Relaxed structures: PtCu2Al2

Films of PtCu2Al2 with (11-20) faces were cut to different thicknesses. Each has the bulk's composition, and bare surfaces. Indices refer to the conventional cell of the ordered crystal (P3m1). The in-plane lattice was held at the bulk's, and all atoms relaxed.

The (11-20) surface of PtCu2Al2 (P3m1), 4.1 Å film, relaxed in r2SCAN:
10
Lattice="5.1198 0 0 0 7.0417 0 0 0 15.0268" pbc="T T F"
Cu 0.372 5.841 6.321
Al 0.643 1.296 6.478
Cu 4.372 3.568 6.649
Pt 1.789 3.567 6.73
Al 3.064 5.679 6.757
Pt 1.789 0.047 8.297
Al 3.064 2.158 8.27
Cu 4.372 0.048 8.378
Al 0.643 4.817 8.549
Cu 0.372 2.32 8.706

The (11-20) surface of PtCu2Al2 (P3m1), 4.1 Å film, relaxed in PBEsol:
10
Lattice="5.0998 0 0 0 7.0206 0 0 0 15.0268" pbc="T T F"
Cu 0.388 5.813 6.324
Al 0.628 1.29 6.458
Pt 1.778 3.559 6.737
Cu 4.35 3.554 6.65
Al 3.056 5.676 6.727
Pt 1.778 0.048 8.29
Al 3.056 2.165 8.299
Cu 4.35 0.044 8.376
Al 0.628 4.801 8.569
Cu 0.388 2.302 8.703

The (11-20) surface of PtCu2Al2 (P3m1), 6.1 Å film, relaxed in r2SCAN:
15
Lattice="5.1198 0 0 0 7.0417 0 0 0 17.0537" pbc="T T F"
Al 0.849 1.218 6.424
Cu 0.385 5.874 6.398
Pt 1.745 3.559 6.657
Cu 4.301 3.562 6.666
Al 3.041 5.718 6.748
Pt 1.854 0.052 8.527
Cu 0.241 2.284 8.527
Al 2.92 2.352 8.527
Al 0.665 4.747 8.527
Cu 4.4 7.036 8.527
Al 3.041 5.718 10.306
Pt 1.745 3.559 10.397
Cu 4.301 3.562 10.388
Al 0.849 1.218 10.629
Cu 0.385 5.874 10.655

The (11-20) surface of PtCu2Al2 (P3m1), 6.1 Å film, relaxed in PBEsol:
15
Lattice="5.0998 0 0 0 7.0206 0 0 0 17.0537" pbc="T T F"
Al 0.808 1.218 6.413
Cu 0.4 5.845 6.39
Pt 1.738 3.549 6.666
Cu 4.286 3.54 6.66
Al 3.039 5.699 6.765
Cu 4.379 0.01 8.527
Pt 1.839 0.06 8.527
Cu 0.272 2.281 8.527
Al 2.936 2.347 8.527
Al 0.627 4.744 8.527
Al 3.039 5.699 10.289
Pt 1.738 3.549 10.387
Cu 4.286 3.54 10.394
Al 0.808 1.218 10.641
Cu 0.4 5.845 10.664

The (11-20) surface of PtCu2Al2 (P3m1), 8.1 Å film, relaxed in r2SCAN:
20
Lattice="5.1198 0 0 0 7.0417 0 0 0 19.0805" pbc="T T F"
Al 0.721 1.246 6.406
Cu 0.39 5.855 6.416
Pt 1.789 3.523 6.638
Cu 4.349 3.566 6.649
Al 3.056 5.704 6.715
Pt 1.805 0.039 8.454
Cu 4.349 0.005 8.54
Cu 0.246 2.33 8.545
Al 2.929 2.37 8.573
Al 0.846 4.702 8.551
Al 0.846 1.181 10.53
Cu 4.349 3.526 10.541
Cu 0.246 5.851 10.536
Al 2.929 5.891 10.507
Pt 1.805 3.56 10.627
Pt 1.789 0.002 12.442
Cu 4.349 0.046 12.432
Al 3.056 2.183 12.366
Cu 0.39 2.335 12.664
Al 0.721 4.767 12.675

The (11-20) surface of PtCu2Al2 (P3m1), 8.1 Å film, relaxed in PBEsol:
20
Lattice="5.0998 0 0 0 7.0206 0 0 0 19.0805" pbc="T T F"
Al 0.673 1.24 6.403
Cu 0.409 5.822 6.407
Pt 1.784 3.505 6.649
Cu 4.332 3.545 6.65
Al 3.056 5.681 6.738
Cu 4.332 0.014 8.544
Pt 1.795 0.052 8.456
Cu 0.273 2.328 8.547
Al 0.804 4.698 8.544
Al 2.94 2.368 8.586
Al 0.804 1.188 10.536
Cu 4.332 3.524 10.536
Cu 0.273 5.838 10.534
Al 2.94 5.878 10.495
Pt 1.795 3.562 10.625
Al 3.056 2.171 12.342
Cu 4.332 0.035 12.43
Pt 1.784 7.015 12.432
Cu 0.409 2.311 12.674
Al 0.673 4.75 12.677
